BaZn2CTe (P3m1)

This crystal was derived from BaCd2CTe (P3m1; itself made from BaCd2P2 by substitution) by replacing Cd by Zn.

Method
VASP relaxed the cell in PBE, with PBE PAW potentials (C, Zn, Te, Ba_sv_GW), a 520 eV cutoff, Gaussian smearing of 0.1 eV. That geometry also served for the hybrid HSEsol (VASP). A copy was also relaxed with the machine-learned potential PET-MAD-S 1.6.

Computing times, on virtual CPUs of a shared server
Method | k-points | One run
PBE (VASP) | 10×10×5 | 1.7 min on 1 CPU
MS2 (VASP) | 10×10×5 | 5.8 min on 2 CPUs
HSEsol (VASP) | 5×5×3 | 4.4 min on 6 CPUs
PET-MAD-S 1.6 | n/a | under 1 s on 1 CPU
One run is the wall time to compute the 5-atom cell from scratch, at fixed geometry with those k-points, plus any analysis of its bands, orbitals and charges, which differs between methods.

A machine-learned potential finds that this structure, once disturbed, distorts and gains at least 66 meV per atom. Spin-orbit coupling is left out of the properties listed below, though the crystal holds Te. The formation energy's elemental references include diamond-cubic C.

Structure
{"space_group": "P3m1 (No. 156)", "abc_angstrom": [4.113, 4.113, 7.775], "angles": [90, 90, 120], "sites": [["C", "1a", 0, 0, 0.2885], ["Zn", "1b", 0.3333, 0.6667, 0.3529], ["Zn", "1a", 0, 0, 0.551], ["Te", "1b", 0.3333, 0.6667, 0.7307], ["Ba", "1c", 0.6667, 0.3333, 0.077]]}

Properties
Property | Method and value
Band gap (eV) | PBE gives 0.09, HSEsol gives 0.71
Formation energy (eV/atom) | PBE gives −0.036, PET-MAD-S 1.6 gives −0.161
Volume per atom (Å³) | PBE gives 22.78, PET-MAD-S 1.6 gives 22.18
Bulk modulus (GPa) | PBE gives 50, PET-MAD-S 1.6 gives 56
Shear modulus (GPa) | PBE gives 18, PET-MAD-S 1.6 gives 28

The PBE gap is so narrow that the bands may be crossed or inverted.

Stability
At 0 K, PBE finds no imaginary vibration at the zone centre.